Relaxed structures: Ta3W4Mo

The amount of Nb in Ta3W4Mo was varied, by putting it in place of one Ta atom (12-fold site) in cells of 32 and 16 atoms. In each cell the atoms and the lattice relaxed.

Nb substituting for Ta (12-fold site) in Ta3W4Mo (Pmm2), 8.33% Nb, relaxed in PBEsol (VASP):
{"group": "Imm2", "cell": {"a": 10.222, "b": 10.256, "c": 10.145}, "sites": [["Mo", "4c", 0.2496, 0.5, 0.6248], ["Mo", "4c", 0.2499, 0.5, 0.125], ["Nb", "2a", 0, 0, 0.0009], ["Ta", "2a", 0, 0, 0.5008], ["Ta", "2b", 0, 0.5, 0.0008], ["Ta", "2b", 0, 0.5, 0.5008], ["Ta", "4d", 0, 0.1261, 0.7509], ["Ta", "4d", 0, 0.1261, 0.2504], ["Ta", "4d", 0, 0.3736, 0.7506], ["Ta", "4d", 0, 0.3736, 0.2507], ["W", "4c", 0.2496, 0.5, 0.3745], ["W", "4c", 0.2499, 0.5, 0.8744], ["W", "8e", 0.1258, 0.2504, 0.9994], ["W", "8e", 0.1258, 0.2498, 0.4994], ["W", "8e", 0.25, 0.25, 0.2496]]}

Nb substituting for Ta (12-fold site) in Ta3W4Mo (Pmm2), 16.7% Nb, relaxed in PBEsol (VASP):
{"group": "Fmm2", "cell": {"a": 10.221, "b": 10.26, "c": 10.139}, "sites": [["Mo", "8d", 0.2498, 0, 0.3751], ["Nb", "4a", 0, 0, 0.9991], ["Ta", "4a", 0, 0, 0.4991], ["Ta", "8c", 0, 0.1263, 0.7499], ["Ta", "8c", 0, 0.1263, 0.2487], ["W", "8b", 0.25, 0.25, 0.2505], ["W", "8d", 0.2497, 0, 0.6256], ["W", "16e", 0.1258, 0.2496, 0.5006]]}
